CdHgSSe (Pmn21)

The starting structure is that of CdS (P6_3mc), with 1/2 of the S replaced by Se and 1/2 of the Cd replaced by Hg in one ordered arrangement.

Method
Our DFT code relaxed the cell in HSE06, with our DFT code's soft PAW datasets, plane waves to 420 eV, Gaussian smearing of 0.02 eV. A copy was also relaxed with r2SCAN (our DFT code) and the machine-learned potential PET-OMAD-S.

Computing times, on virtual CPUs of a shared AMD EPYC server
Method | k-points | One run
HSE06 (our DFT code) | 6×4×4 | 84 s on 4 CPUs
HSE06 (VASP) | 4×3×3 | not given
r2SCAN (our DFT code) | 6×4×4 | 82 s on 1 CPU
TPSS (VASP) | 6×4×4 | not given
HISS (our DFT code) | 4×3×3 | 78 s on 2 CPUs
PET-OMAD-S | n/a | under 1 s on 1 CPU
One run is the wall time to compute the 8-atom cell from scratch, at fixed geometry with those k-points, plus any analysis of its bands, orbitals and charges, which differs between methods. Semilocal runs correct the energies, forces and stresses of HSE06 (VASP) and HISS (our DFT code) for a coarse k-mesh, and a single run's time leaves them out.

Spin-orbit coupling is left out of the properties listed below, though the crystal holds Hg. The formation energy's elemental references include the S8 molecule.

Structure
data_CdHgSSe
_symmetry_space_group_name_H-M 'Pmn21'
_symmetry_Int_Tables_number 31
_cell_length_a 4.269
_cell_length_b 7.383
_cell_length_c 6.962
_cell_angle_alpha 90
_cell_angle_beta 90
_cell_angle_gamma 90
loop_
_atom_site_label
_atom_site_fract_x
_atom_site_fract_y
_atom_site_fract_z
S1 0 0.0786 0.6203
Se1 0 0.4139 0.1272
Cd1 0 0.407 0.5087
Hg1 0 0.0764 0.9898

Properties
Property | Method and value
Band gap (eV) | HSE06 gives 0.89, r2SCAN gives 0.38
Formation energy (eV/atom) | HSE06 gives −0.512, r2SCAN gives −0.499, PET-OMAD-S gives −0.382
Volume per atom (Å³) | HSE06 gives 27.43, r2SCAN gives 27.41, PET-OMAD-S gives 26.67
Bulk modulus (GPa) | PET-OMAD-S gives 54

In HSE06 the gap is direct; the valence edge is mainly Se p and S p; the conduction edge is mainly Hg s and S s. The hybrid HISS in our DFT code disagrees on the band gap, giving 1.29 eV. Local-orbital LDA in the program CP2K disagrees on the band gap, giving 0.00 eV.

Stability
At 0 K, PBEsol in our DFT code finds no imaginary vibration at the zone centre.